Relaxed structures: Mg2InN

One point defect at a time was put into Mg2InN: Mg vacancy; In vacancy; Mg-on-In antisite. The perfect cell has 28 atoms. Its lattice was held, and the atoms relaxed.

A neutral Mg vacancy in Mg2InN (R-3m), 28-atom cell, relaxed in r2SCAN:
{"group": "R3", "cell": {"a": 8.517, "c": 22.657}, "sites": [["In", "3a", 0, 0, 0.0016], ["In", "9b", 0.0439, 0.8076, 0.6665], ["In", "9b", 0.1396, 0.4268, 0.9984], ["Mg", "3a", 0, 0, 0.791], ["Mg", "9b", 0.042, 0.8012, 0.8777], ["Mg", "9b", 0.0623, 0.8219, 0.4537], ["Mg", "9b", 0.1487, 0.4269, 0.21], ["Mg", "9b", 0.1568, 0.4446, 0.7961], ["N", "3a", 0, 0, 0.4988], ["N", "9b", 0.0519, 0.7932, 0.1606], ["N", "9b", 0.1367, 0.4302, 0.5024]]}

A neutral Mg vacancy in Mg2InN (R-3m), 28-atom cell, relaxed in PBEsol:
{"group": "R3", "cell": {"a": 8.507, "c": 22.512}, "sites": [["In", "3a", 0, 0, 0.0013], ["In", "9b", 0.0465, 0.8097, 0.6671], ["In", "9b", 0.1415, 0.4277, 0.998], ["Mg", "3a", 0, 0, 0.7905], ["Mg", "9b", 0.042, 0.801, 0.8782], ["Mg", "9b", 0.0627, 0.823, 0.4533], ["Mg", "9b", 0.1483, 0.4261, 0.2109], ["Mg", "9b", 0.1562, 0.444, 0.7951], ["N", "3a", 0, 0, 0.4998], ["N", "9b", 0.0518, 0.7933, 0.1603], ["N", "9b", 0.1366, 0.4301, 0.5025]]}

A neutral In vacancy in Mg2InN (R-3m), 28-atom cell, relaxed in r2SCAN:
{"group": "R-3", "cell": {"a": 8.517, "c": 22.657}, "sites": [["In", "18f", 0.0806, 0.8315, 0.6671], ["Mg", "6c", 0, 0, 0.2107], ["Mg", "18f", 0.0469, 0.8094, 0.4543], ["Mg", "18f", 0.0486, 0.8051, 0.8785], ["N", "3b", 0, 0, 0.5], ["N", "18f", 0.0488, 0.8115, 0.1654]]}

A neutral In vacancy in Mg2InN (R-3m), 28-atom cell, relaxed in PBEsol:
{"group": "R-3", "cell": {"a": 8.507, "c": 22.512}, "sites": [["In", "18f", 0.0662, 0.8198, 0.6669], ["Mg", "6c", 0, 0, 0.211], ["Mg", "18f", 0.0479, 0.8098, 0.4538], ["Mg", "18f", 0.0488, 0.8054, 0.8793], ["N", "3b", 0, 0, 0.5], ["N", "18f", 0.0484, 0.8112, 0.1649]]}

A neutral Mg-on-In antisite in Mg2InN (R-3m), 28-atom cell, relaxed in r2SCAN:
{"group": "R-3", "cell": {"a": 8.517, "c": 22.657}, "sites": [["In", "18f", 0.0617, 0.8187, 0.6668], ["Mg", "3a", 0, 0, 0], ["Mg", "6c", 0, 0, 0.2122], ["Mg", "18f", 0.0463, 0.809, 0.4545], ["Mg", "18f", 0.0478, 0.8082, 0.8781], ["N", "3b", 0, 0, 0.5], ["N", "18f", 0.0484, 0.8104, 0.1669]]}

A neutral Mg-on-In antisite in Mg2InN (R-3m), 28-atom cell, relaxed in PBEsol:
{"group": "R-3", "cell": {"a": 8.507, "c": 22.512}, "sites": [["In", "18f", 0.0575, 0.8154, 0.6669], ["Mg", "3a", 0, 0, 0], ["Mg", "6c", 0, 0, 0.2124], ["Mg", "18f", 0.0467, 0.8092, 0.4539], ["Mg", "18f", 0.0479, 0.8078, 0.8788], ["N", "3b", 0, 0, 0.5], ["N", "18f", 0.0483, 0.8105, 0.1666]]}
